In3GaTe2Se2 (F222)

The starting structure is that of InTe (I4/mcm), with 1/4 of the In replaced by Ga and 1/2 of the Te replaced by Se in one ordered arrangement.

Structure relaxed by PBE in the program GPAW. Relaxed separately: the machine-learned potential PET-OMat-S.

Computing times, on virtual CPUs of a shared server
Method | k-points | One run
PBE (GPAW) | 5×5×5 | 6.8 min on 2 CPUs
PET-OMat-S | n/a | under 1 s on 1 CPU
One run is the wall time to compute the 8-atom cell from scratch, at fixed geometry with those k-points, plus any analysis of its bands, orbitals and charges, which differs between methods.

A machine-learned potential finds that this structure, once disturbed, distorts and gains at least 15 meV per atom.

The crystal is orthorhombic (F222). Its primitive cell in JSON:
{"lattice_angstrom": [[0.0744, -8.2781, 0.0], [4.1764, -4.1397, 3.5159], [-4.102, -4.1385, 3.5159]], "species": ["Ga", "Se", "Se", "In", "In", "In", "Te", "Te"], "fractional": [[0.0, 0.0, 0.0], [0.9253, 0.5747, 0.9253], [0.5747, 0.9253, 0.5747], [0.5, 0.5, 0.5], [0.9902, 0.5098, 0.5098], [0.5098, 0.9902, 0.9902], [0.4348, 0.4348, 0.0652], [0.0652, 0.0652, 0.4348]]}

Formation energy (eV/atom): PBE gives −0.319, PET-OMat-S gives −0.334
Volume per atom (Å³): PBE gives 30.12, PET-OMat-S gives 30.47

It has no band gap in PBE.

At 0 K, PET-OMat-S finds it unstable, with imaginary vibration at the zone centre (down to 50i cm⁻¹).